Tetragonal KLaSn2Te6 from first principles

This crystal was derived from RbLaTi2S6 (P4/mmm; itself made from BaTiO3 by substitution) by replacing Ti by Sn, then replacing Rb by K, then replacing S by Te.

How was it computed?
PBEsol: plane-wave DFT (VASP), gave the structure
PET-OMAD-S: machine-learned potential, relaxed for itself

Computing times, on virtual CPUs of a shared server
Method | k-points | One run
PBEsol (VASP) | 7×7×3 | 2.6 min on 2 CPUs
r2SCAN (VASP) | 7×7×3 | 7.6 min on 2 CPUs
PET-OMAD-S | n/a | under 1 s on 1 CPU
One run is the wall time to compute the 10-atom cell from scratch, at fixed geometry with those k-points, plus any analysis of its bands, orbitals and charges, which differs between methods.

A machine-learned potential finds that this structure, once disturbed, distorts and gains at least 88 meV per atom. The density of states is a broadened average over interpolated bands, and can be 20% or more from the value at the Fermi level itself.

What does the calculation predict?
Property | Method and value
Formation energy (eV/atom) | PBEsol gives −0.534, PET-OMAD-S gives −0.492
Volume per atom (Å³) | PBEsol gives 36.26, PET-OMAD-S gives 36.64
Density of states at E_F (states/eV per atom) | PBEsol gives 0.42

It has no band gap in PBEsol, and the states at the Fermi level are mainly Te p. With 9×9×4 k-points in place of 7×7×3, PBEsol gives a density of states at E_F of 0.51 states/eV per atom.

What is known of its stability?
At 0 K, PET-OMAD-S finds it unstable, with imaginary vibration at the zone centre (down to 56i cm⁻¹).

Where are the atoms?
{"space_group": "P4/mmm (No. 123)", "abc_angstrom": [5.428, 5.428, 12.309], "angles": [90, 90, 90], "sites": [["Te", "1a", 0, 0, 0], ["Te", "4i", 0, 0.5, 0.1654], ["Te", "1b", 0, 0, 0.5], ["Sn", "2g", 0, 0, 0.2657], ["K", "1d", 0.5, 0.5, 0.5], ["La", "1c", 0.5, 0.5, 0]]}